Relaxed structures: Co

Films of Co were cut with (001), (110), (111) or (311) faces. Each has the bulk's composition, and bare surfaces. The in-plane lattice was held at the bulk's, and all atoms relaxed.

The (001) surface of Co (Fm-3m), 10.4 Å film, spin-polarized, relaxed in PBEsol (VASP):
6
Lattice="2.4481 0 0 0 2.4481 0 0 0 21.6541" pbc="T T F"
Co 1.224 1.224 6.547
Co 0 0 8.212
Co 1.224 1.224 9.969
Co 0 0 11.686
Co 1.224 1.224 13.442
Co 0 0 15.107

The (110) surface of Co (Fm-3m), 9.8 Å film, spin-polarized, relaxed in PBEsol (VASP):
8
Lattice="2.4481 0 0 0 3.4622 0 0 0 21.5671" pbc="T T F"
Co 1.224 1.731 6.615
Co 0 0 7.682
Co 1.224 1.731 8.947
Co 0 0 10.158
Co 1.224 1.731 11.409
Co 0 0 12.62
Co 1.224 1.731 13.885
Co 0 0 14.952

The (311) surface of Co (Fm-3m), 10.4 Å film, spin-polarized, relaxed in PBEsol (VASP):
10
Lattice="2.4481 0 0 -1.2241 4.0598 0 0 0 22.3935" pbc="T T F"
Co 0 2.224 6.623
Co 1.224 0.364 7.499
Co 1.224 2.586 8.608
Co 0 0.727 9.608
Co 0 2.951 10.697
Co 1.224 1.109 11.697
Co 1.224 3.332 12.785
Co 0 1.474 13.786
Co 0 3.695 14.895
Co 1.224 1.836 15.77
